Relaxed structures: Al2PAs

Films of Al2PAs with (110) faces were cut to different thicknesses. Each has the bulk's composition, and bare surfaces. Indices refer to the conventional cell of the ordered crystal (Pmn21). On the hexagonal axes of the simpler crystal in which P and As aren't told apart, (110) is of the type {10-10}. The in-plane lattice was held at the bulk's, and all atoms relaxed.

Al2PAs (Pmn21), relaxed in r2SCAN (VASP):
{"group": "Pmn2_1", "cell": {"a": 3.932, "b": 6.812, "c": 6.462}, "sites": [["Al", "2a", 0, 0.0905, 0.0066], ["Al", "2a", 0, 0.4234, 0.4941], ["As", "2a", 0, 0.0866, 0.6275], ["P", "2a", 0, 0.4201, 0.1239]]}

The (110) surface of Al2PAs (Pmn21), 3.4 Å film, relaxed in r2SCAN (VASP):
8
Lattice="6.4619 0 0 0 7.8656 0 0 0 14.1844" pbc="T T F"
As 4.178 1.478 6.183
P 4.177 5.407 6.442
Al 3.108 3.455 7.005
Al 3.09 7.36 6.96
Al 6.339 1.461 7.179
Al 6.321 5.422 7.224
P 0.946 7.375 7.742
As 0.947 3.438 8.001

The (110) surface of Al2PAs (Pmn21), 3.4 Å film, relaxed in PBEsol (Quantum ESPRESSO):
8
Lattice="6.4558 0 0 0 7.8643 0 0 0 14.1844" pbc="T T F"
As 4.174 1.479 6.131
P 4.173 5.405 6.397
Al 3.104 3.453 7.006
Al 3.087 7.36 6.961
Al 6.332 1.462 7.178
Al 6.315 5.419 7.223
P 0.945 7.374 7.788
As 0.946 3.437 8.053

The (110) surface of Al2PAs (Pmn21), 6.8 Å film, relaxed in r2SCAN (VASP):
16
Lattice="6.4619 0 0 0 7.8656 0 0 0 17.5916" pbc="T T F"
As 4.012 1.45 6.248
P 4.042 5.434 6.391
Al 6.222 1.426 7.048
Al 6.188 5.455 7.082
Al 3.44 3.466 7.519
As 0.938 3.447 7.642
Al 3.354 7.351 7.561
P 0.907 7.366 7.706
As 4.169 3.435 9.949
P 4.138 7.382 9.886
Al 0.123 7.397 10.031
Al 0.209 3.417 10.072
Al 2.957 1.428 10.51
Al 2.991 5.457 10.544
P 0.812 1.449 11.201
As 0.781 5.432 11.344

The (110) surface of Al2PAs (Pmn21), 6.8 Å film, relaxed in PBEsol (Quantum ESPRESSO):
16
Lattice="6.4558 0 0 0 7.8643 0 0 0 17.5916" pbc="T T F"
As 3.993 1.449 6.223
P 4.025 5.434 6.365
Al 6.192 1.423 7.09
Al 6.159 5.456 7.127
Al 3.467 3.465 7.534
As 0.954 3.447 7.637
Al 3.367 7.35 7.571
P 0.919 7.365 7.712
P 4.147 7.38 9.88
As 4.182 3.434 9.954
Al 0.139 7.395 10.021
Al 0.239 3.416 10.057
Al 2.931 1.425 10.465
Al 2.964 5.458 10.501
P 0.797 1.448 11.226
As 0.766 5.432 11.368

The (110) surface of Al2PAs (Pmn21), 10.2 Å film, relaxed in r2SCAN (VASP):
24
Lattice="6.4619 0 0 0 7.8656 0 0 0 20.9989" pbc="T T F"
As 3.964 1.44 6.238
P 4.007 5.446 6.407
Al 6.172 1.426 7.017
Al 6.146 5.459 7.092
Al 3.418 3.46 7.518
As 0.915 3.439 7.615
Al 3.333 7.361 7.604
P 0.88 7.38 7.699
As 4.113 3.42 9.901
P 4.1 7.396 9.896
Al 0.113 3.395 9.985
Al 0.034 7.42 9.962
Al 3.265 1.429 11.037
Al 3.344 5.454 11.014
P 0.869 1.453 11.102
As 0.882 5.429 11.098
P 4.111 1.469 13.3
Al 0.102 1.488 13.394
As 4.145 5.41 13.384
Al 0.187 5.388 13.481
Al 2.915 3.39 13.907
Al 2.941 7.423 13.982
P 0.776 3.403 14.592
As 0.733 7.409 14.761

The (110) surface of Al2PAs (Pmn21), 10.2 Å film, relaxed in PBEsol (Quantum ESPRESSO):
24
Lattice="6.4558 0 0 0 7.8643 0 0 0 20.9989" pbc="T T F"
As 3.941 1.435 6.209
P 3.988 5.449 6.382
Al 6.138 1.423 7.057
Al 6.115 5.459 7.14
Al 3.433 3.459 7.517
As 0.923 3.437 7.614
Al 3.337 7.36 7.61
P 0.886 7.379 7.706
As 4.12 3.419 9.897
P 4.105 7.397 9.891
Al 0.131 3.391 9.98
Al 0.043 7.421 9.961
Al 3.271 1.426 11.038
Al 3.359 5.456 11.018
P 0.877 1.45 11.108
As 0.892 5.429 11.102
P 4.114 1.468 13.292
Al 0.109 1.487 13.389
As 4.151 5.411 13.385
Al 0.206 5.388 13.482
Al 2.887 3.388 13.859
Al 2.91 7.424 13.942
P 0.76 3.398 14.617
As 0.713 7.412 14.79

The (110) surface of Al2PAs (Pmn21), 13.6 Å film, relaxed in r2SCAN (VASP):
32
Lattice="6.4619 0 0 0 7.8656 0 0 0 24.4061" pbc="T T F"
As 3.944 1.437 6.233
P 3.987 5.451 6.421
Al 6.151 1.424 7.011
Al 6.13 5.463 7.094
Al 3.405 3.456 7.521
As 0.899 3.438 7.598
Al 3.317 7.368 7.618
P 0.862 7.384 7.712
As 4.091 3.411 9.902
P 4.076 7.407 9.912
Al 0.084 3.393 9.958
Al 0.003 7.424 9.97
Al 3.336 5.449 11.015
Al 3.258 1.436 11.083
P 0.863 1.466 11.09
As 0.879 5.418 11.067
Al 0.028 1.513 13.323
P 4.094 1.484 13.316
As 4.11 5.397 13.339
Al 0.105 5.366 13.391
Al 3.234 3.391 14.436
Al 3.315 7.422 14.448
P 0.845 3.409 14.494
As 0.86 7.404 14.504
P 4.093 3.431 16.694
Al 0.086 3.447 16.788
As 4.13 7.377 16.808
Al 0.175 7.36 16.885
Al 2.899 5.352 17.312
Al 2.92 1.526 17.395
P 0.756 5.364 17.985
As 0.713 1.512 18.173

The (110) surface of Al2PAs (Pmn21), 13.6 Å film, relaxed in PBEsol (Quantum ESPRESSO):
32
Lattice="6.4558 0 0 0 7.8643 0 0 0 24.4061" pbc="T T F"
As 3.918 1.432 6.204
P 3.965 5.455 6.399
Al 6.114 1.421 7.051
Al 6.097 5.464 7.143
Al 3.419 3.453 7.52
As 0.906 3.435 7.592
Al 3.319 7.369 7.625
P 0.866 7.384 7.722
As 4.095 3.407 9.899
P 4.078 7.41 9.909
Al 0.098 3.389 9.95
Al 0.01 7.426 9.971
Al 3.345 5.452 11.01
Al 3.259 1.433 11.086
P 0.868 1.466 11.094
As 0.886 5.416 11.069
Al 0.031 1.516 13.321
P 4.096 1.483 13.313
As 4.114 5.397 13.337
Al 0.117 5.362 13.396
Al 3.238 3.388 14.435
P 0.85 3.403 14.497
As 0.867 7.406 14.507
Al 3.326 7.424 14.456
P 4.094 3.429 16.684
Al 0.091 3.444 16.781
As 4.134 7.378 16.814
Al 0.191 7.36 16.886
Al 2.869 5.349 17.263
Al 2.886 1.529 17.355
P 0.738 5.359 18.007
As 0.69 1.517 18.202
